Relaxed structures: BeHg6Te7

In BeHg6Te7, one Hg atom in 12 (site 1 of 2) was replaced by Zn, Ga or Cd. All runs used one cell of 28 atoms, in which the atoms and the lattice relaxed.

BeHg6Te7 (R3), relaxed in r2SCAN:
{"group": "R3", "cell": {"a": 12.01, "c": 11.16}, "sites": [["Be", "3a", 0, 0, 0.569], ["Hg", "9b", 0.052, 0.8112, 0.2497], ["Hg", "9b", 0.1485, 0.4268, 0.5603], ["Te", "3a", 0, 0, 0.3474], ["Te", "9b", 0.054, 0.8161, 0.994], ["Te", "9b", 0.1588, 0.4554, 0.3073]]}

BeHg6Te7 (R3), relaxed in r2SCAN+D3(BJ)-ATM:
{"group": "R3", "cell": {"a": 11.948, "c": 11.105}, "sites": [["Be", "3a", 0, 0, 0.5691], ["Hg", "9b", 0.052, 0.8113, 0.25], ["Hg", "9b", 0.1486, 0.4267, 0.5598], ["Te", "3a", 0, 0, 0.3476], ["Te", "9b", 0.0541, 0.8164, 0.9943], ["Te", "9b", 0.1588, 0.4555, 0.307]]}

Zn substituting for Hg (site 1 of 2) in BeHg6Te7 (R3), 1 in 12, relaxed in r2SCAN:
28
Lattice="-5.9765 3.4679 -7.3983 -0.0112 6.8801 7.3812 5.9799 3.4569 -7.4061" pbc="T T T"
Te -0.15 6.862 -10.991
Hg -3.429 4.077 -8.608
Hg 4.212 5.353 -8.579
Hg -0.793 11.357 -8.579
Be -0.035 6.907 -8.51
Te -0.821 4.727 -7.668
Te 2.289 7.292 -7.741
Te -1.475 8.735 -7.676
Hg 2.563 7.424 -4.927
Hg -1.78 8.867 -4.851
Hg -0.752 4.416 -4.838
Zn 3.399 2.919 -4.669
Hg 1.675 11.826 -4.669
Hg -5.205 5.886 -4.619
Te 1.847 4.887 -3.834
Te -2.542 6.352 -3.795
Te 0.803 9.309 -3.755
Hg 1.78 4.943 -0.98
Hg -2.564 6.371 -0.957
Hg 0.839 9.401 -0.905
Te 0.77 2.476 -0.068
Te -4.226 8.471 -0.1
Te 0.009 6.884 0.131
Te 3.463 9.796 0.054
Be 0.013 6.912 2.597
Te -0.809 4.714 3.413
Te 2.341 7.415 3.352
Te -1.534 8.68 3.394

Zn substituting for Hg (site 1 of 2) in BeHg6Te7 (R3), 1 in 12, relaxed in PBEsol:
28
Lattice="-5.9404 3.4545 -7.3388 -0.0112 6.7913 7.2928 5.9385 3.4406 -7.3438" pbc="T T T"
Te -0.142 6.827 -10.905
Hg -3.397 4.05 -8.525
Hg 4.169 5.334 -8.493
Be -0.028 6.861 -8.447
Te 2.267 7.25 -7.671
Te -0.813 4.7 -7.613
Te -1.478 8.664 -7.632
Hg 2.547 7.367 -4.875
Hg -0.755 4.377 -4.811
Hg -1.774 8.793 -4.833
Hg 1.674 11.729 -4.672
Zn 3.389 2.897 -4.626
Hg -5.17 5.846 -4.601
Te 1.827 4.851 -3.818
Te -2.527 6.3 -3.783
Te 0.786 9.24 -3.751
Hg 5.132 7.809 -1.18
Hg 1.758 4.89 -1
Hg -2.539 6.308 -0.976
Hg 0.829 9.291 -0.936
Te 0.76 2.448 -0.077
Te -4.206 8.383 -0.133
Te 3.428 9.699 0.026
Te 0.006 6.809 0.116
Be 0.018 6.834 2.564
Te 2.324 7.329 3.306
Te -1.524 8.584 3.347
Te -0.804 4.659 3.371

Ga substituting for Hg (site 1 of 2) in BeHg6Te7 (R3), 1 in 12, relaxed in r2SCAN:
28
Lattice="-5.9845 3.4862 -7.4778 -0.0241 6.8676 7.4482 5.9978 3.4661 -7.4982" pbc="T T T"
Te -0.13 6.885 -11.106
Hg -3.435 4.114 -8.674
Hg 4.209 5.395 -8.703
Hg -0.766 11.37 -8.701
Be -0.066 6.929 -8.609
Te 2.269 7.315 -7.87
Te -0.822 4.753 -7.758
Te -1.488 8.76 -7.782
Hg 2.607 7.461 -5.067
Hg -1.697 8.832 -4.957
Hg -0.802 4.408 -4.933
Hg 1.674 11.771 -4.786
Ga 3.4 2.928 -4.718
Hg -5.206 5.942 -4.706
Te 1.834 4.907 -3.881
Te -2.545 6.368 -3.826
Te 0.838 9.287 -3.768
Hg 1.771 4.933 -0.991
Hg -2.563 6.386 -0.991
Hg 0.784 9.373 -0.914
Te 0.747 2.475 -0.066
Te -4.231 8.482 -0.105
Te 3.451 9.796 0.06
Te -0.002 6.868 0.163
Be 0.003 6.932 2.617
Te 2.364 7.375 3.401
Te -1.55 8.674 3.426
Te -0.808 4.737 3.462

Ga substituting for Hg (site 1 of 2) in BeHg6Te7 (R3), 1 in 12, relaxed in PBEsol:
28
Lattice="-5.9288 3.446 -7.4009 -0.0171 6.8103 7.3763 5.9388 3.4321 -7.4157" pbc="T T T"
Te -0.11 6.824 -10.978
Hg -3.397 4.059 -8.58
Hg 4.17 5.344 -8.602
Hg -0.761 11.257 -8.597
Be -0.056 6.861 -8.51
Te 2.254 7.245 -7.774
Te -0.809 4.698 -7.679
Te -1.474 8.673 -7.696
Hg 2.577 7.385 -4.992
Hg -0.792 4.365 -4.881
Hg -1.694 8.755 -4.896
Ga 3.373 2.898 -4.667
Hg -5.157 5.886 -4.658
Hg 1.666 11.68 -4.722
Te 1.806 4.872 -3.831
Te -2.519 6.304 -3.786
Te 0.825 9.208 -3.734
Hg 1.754 4.89 -0.979
Hg -2.534 6.323 -0.98
Hg 0.785 9.28 -0.914
Te 0.746 2.45 -0.066
Te -4.187 8.399 -0.1
Te 3.421 9.707 0.044
Te 0.001 6.805 0.164
Be 0.005 6.865 2.598
Te -0.803 4.692 3.428
Te 2.336 7.296 3.375
Te -1.531 8.598 3.396

Cd substituting for Hg (site 1 of 2) in BeHg6Te7 (R3), 1 in 12, relaxed in r2SCAN:
28
Lattice="-6.0056 3.4633 -7.4347 0.0047 6.934 7.4343 6.0043 3.468 -7.4315" pbc="T T T"
Te -0.01 6.928 -10.987
Hg -3.45 4.047 -8.628
Hg 4.231 5.401 -8.621
Hg -0.769 11.367 -8.62
Be 0.004 6.933 -8.517
Te -0.825 4.734 -7.718
Te 2.318 7.324 -7.717
Te -1.489 8.748 -7.717
Hg -0.775 4.432 -4.898
Hg 2.552 7.502 -4.898
Hg -1.773 8.855 -4.896
Cd 3.432 2.929 -4.677
Hg -5.181 5.96 -4.651
Hg 1.753 11.9 -4.65
Te 1.76 5.01 -3.784
Te -2.532 6.369 -3.785
Te 0.782 9.402 -3.78
Hg 1.762 4.971 -0.934
Hg -2.575 6.399 -0.937
Hg 0.82 9.43 -0.93
Te 0.78 2.474 -0.066
Te -4.247 8.494 -0.068
Te 3.477 9.844 -0.072
Te 0.002 6.929 0.164
Be 0.002 6.928 2.637
Te -0.825 4.729 3.429
Te 2.32 7.332 3.421
Te -1.495 8.744 3.428

Cd substituting for Hg (site 1 of 2) in BeHg6Te7 (R3), 1 in 12, relaxed in PBEsol:
28
Lattice="-5.9638 3.4455 -7.3637 0.0052 6.8596 7.3449 5.9589 3.4487 -7.3583" pbc="T T T"
Te -0.01 6.884 -10.881
Hg -3.414 4.022 -8.53
Hg 4.192 5.374 -8.525
Hg -0.778 11.274 -8.537
Be 0.006 6.885 -8.43
Te -1.485 8.681 -7.652
Te -0.815 4.704 -7.645
Te 2.298 7.279 -7.642
Hg -1.764 8.796 -4.853
Hg -0.779 4.391 -4.847
Hg 2.543 7.445 -4.844
Cd 3.412 2.909 -4.628
Hg -5.148 5.907 -4.625
Hg 1.736 11.805 -4.641
Te 1.744 4.973 -3.762
Te -2.519 6.321 -3.767
Te 0.772 9.33 -3.759
Hg -2.546 6.341 -0.952
Hg 1.746 4.929 -0.946
Hg 0.813 9.338 -0.942
Te 0.772 2.455 -0.077
Te -4.217 8.416 -0.096
Te 3.446 9.757 -0.088
Te 0.002 6.865 0.153
Be 0.004 6.861 2.607
Te -0.815 4.68 3.387
Te 2.301 7.265 3.378
Te -1.49 8.658 3.38

Cd substituting for Hg (site 1 of 2) in BeHg6Te7 (R3), 1 in 12, relaxed in r2SCAN+D3(BJ)-ATM:
28
Lattice="-5.9759 3.4464 -7.399 0.0041 6.8994 7.3987 5.9746 3.4505 -7.3961" pbc="T T T"
Te -0.011 6.893 -10.932
Hg -3.432 4.027 -8.591
Hg 4.209 5.376 -8.583
Hg -0.763 11.31 -8.583
Be 0.003 6.899 -8.475
Te -0.823 4.713 -7.684
Te 2.305 7.285 -7.682
Te -1.479 8.706 -7.682
Hg -0.77 4.409 -4.878
Hg 2.539 7.464 -4.877
Hg -1.766 8.812 -4.876
Cd 3.416 2.914 -4.653
Hg -5.156 5.929 -4.625
Hg 1.742 11.842 -4.625
Te 1.751 4.986 -3.763
Te -2.518 6.336 -3.765
Te 0.776 9.354 -3.758
Hg 1.754 4.947 -0.926
Hg -2.562 6.366 -0.93
Hg 0.815 9.383 -0.922
Te 0.774 2.461 -0.063
Te -4.225 8.454 -0.065
Te 3.461 9.794 -0.071
Te 0.002 6.894 0.165
Be 0.001 6.893 2.625
Te -0.823 4.707 3.41
Te 2.306 7.293 3.402
Te -1.486 8.701 3.408
